Ge2SnS2Te (Imm2)

Ge2SnS2Te was derived from Pb2SnS2Te (Imm2; itself made from PbS by substitution) by replacing Pb by Ge.

How was it computed?
We optimised the atoms and lattice with plane-wave PBEsol in VASP, keeping the symmetry. We then ran the hybrid PBE0@PBE (GPAW) on the result. For comparison we relaxed it with the machine-learned potential PET-OMat-S.

Computing times, on virtual CPUs of a shared server
Method | k-points | One run
PBEsol (VASP) | 9×9×9 | not given
LAK (VASP) | 9×9×9 | not given
PBE0@PBE (GPAW) | 5×5×5 | 13 min on 2 CPUs
PET-OMat-S | n/a | under 1 s on 1 CPU
One run is the wall time to compute the 6-atom cell from scratch, at fixed geometry with those k-points, plus any analysis of its bands, orbitals and charges, which differs between methods.

A machine-learned potential finds that this structure, once disturbed, distorts and gains at least 31 meV per atom. The PBE0@PBE k-mesh misses a band edge, which was reached by a step of 0.50 eV along the PBEsol bands. Spin-orbit coupling is left out of the properties listed below, though the crystal holds Te. The formation energy's elemental references include the S8 molecule.

Where are the atoms?
The crystal is orthorhombic (Imm2). Its primitive cell in extended XYZ format, in Å:
6
Lattice="-3.9757 0 0 0 5.7026 0 1.9879 -2.8513 -6.1443" pbc="T T T"
S -1.988 0 -1.99
S 0 2.851 -4.328
Sn 0 0 -3.801
Te 0 2.851 -0.215
Ge -1.988 2.851 -5.959
Ge -1.988 2.851 -2.14

Sn has 4 S at 2.69 to 2.90 and 2 Te at 3.24 Å; Ge has 4 S at 2.57 to 2.96 and 2 Te at 2.77 to 2.88 Å.

What does the calculation predict?
Band gap (eV): PBE0@PBE gives 0.90
Formation energy (eV/atom): PBEsol gives −0.226, PET-OMat-S gives −0.203
Volume per atom (Å³): PBEsol gives 23.22, PET-OMat-S gives 25.11

Local-orbital AM05 in the program SIESTA disagrees on the band gap, giving 0.00 eV.

What is known of its stability?
At 0 K, PET-OMat-S finds it unstable, with imaginary vibration at the zone centre (down to 137i cm⁻¹).